Crystal record: RbNaSc2S4 (P-6m2)

This crystal was built from RbKSc2S4 (P-6m2) by replacing K by Na.

How was it computed?
Structure relaxed by r2SCAN in our DFT code. Also run on that structure: the hybrid HSE06 (Quantum ESPRESSO). Relaxed separately: PBEsol (our DFT code).

Computing times, on virtual CPUs of a shared AMD EPYC server
Method | k-points | One run
r2SCAN (our DFT code) | 8×8×2 | 31 s on 1 CPU
PBEsol (our DFT code) | 8×8×2 | 16 s on 1 CPU
TPSS (Quantum ESPRESSO) | 8×8×2 | not given
HLE17 (VASP) | 8×8×2 | not given
HSE06 (Quantum ESPRESSO) | 4×4×1 | not given
DSH (VASP) | 4×4×1 | not given
RPA@r2SCAN (VASP) | n/a | not given
HSE06+BSE (VASP) | 9×9×2 | not given
One run is the wall time to compute the 8-atom cell from scratch, at fixed geometry with those k-points, plus any analysis of its bands, orbitals and charges, which differs between methods. One run of DSH (VASP) leaves out the run for its permittivity. The time of a method with +BSE in its name includes its semilocal bands and screening, but not the run whose gap it borrows. The RPA's time for a cell covers about twenty starts of its program, on the primitive cell and several k-meshes, which count as one run.

The formation energy's elemental references include the S8 molecule.

Where are the atoms?
The crystal is hexagonal (P-6m2). Its primitive cell in fractional coordinates:
a, b, c = 3.797, 3.797, 14.275 Å; α, β, γ = 90°, 90°, 120°
S 0 0 0.3665
S 0 0 0.6335
S 0.3333 0.6667 0.1687
S 0.3333 0.6667 0.8313
Na 0.3333 0.6667 0.5
Sc 0.6667 0.3333 0.2675
Sc 0.6667 0.3333 0.7325
Rb 0 0 0

Rb has 6 S at 3.26 Å; Na has 6 S at 2.90 Å; Sc has 6 S at 2.61 Å.

What does the calculation predict?
Property | r2SCAN | HSE06 | PBEsol
Band gap (eV) | 2.10 | 2.76 | 1.60
Formation energy (eV/atom) | −2.023 | n/a | −1.786
Volume per atom (Å³) | 22.28 | n/a | 21.60
Mean static permittivity | 13.7 | n/a | 14.9
Bulk modulus (GPa) | n/a | n/a | 53
Harmonic-mean electron mass (m_e) | 0.711 | n/a | 0.646

In r2SCAN the gap is indirect; the valence edge is mainly S p; the conduction edge is mainly Sc d. HLE17 in the program VASP disagrees on the harmonic-mean electron mass, giving 1.050 m_e. The hybrid DSH in the program VASP disagrees on the band gap, giving 3.58 eV. Excitons were added by the Bethe-Salpeter equation (HSE06+BSE, in VASP), on r2SCAN bands moved rigidly to the gap of HSE06. In tests, such excitons' binding energies lay 10 to 90% above those of published calculations. The ions are held still. In a polar crystal their screening weakens the real binding, at times severalfold if it is well under 1 eV. The equation's k-mesh and limited bands can put its refractive index 5% off, or 10% near the absorption edge. HSE06's gap is often 1 to 3 eV too narrow in a wide-gap crystal, and about 1 eV in a thin film, which puts the excitons too low by as much, and an index up to 15% too high. In HSE06+BSE, the lowest direct exciton's binding energy is 0.50 eV, the lowest bright exciton's energy is 3.05 eV and the mean refractive index at 589 nm is 2.68. The binding energy counts from the smallest direct gap, and that exciton is dark or weak.

What is known of its stability?
At 0 K, r2SCAN finds no imaginary vibration at the zone centre. The RPA's numerical error is about 5 meV per atom in a crystal with a clear gap and 15 in one without, or at times three times that, so it doesn't resolve smaller differences. In RPA@r2SCAN (VASP), at the r2SCAN geometry, this crystal's formation energy from the elements is −2.079 eV/atom.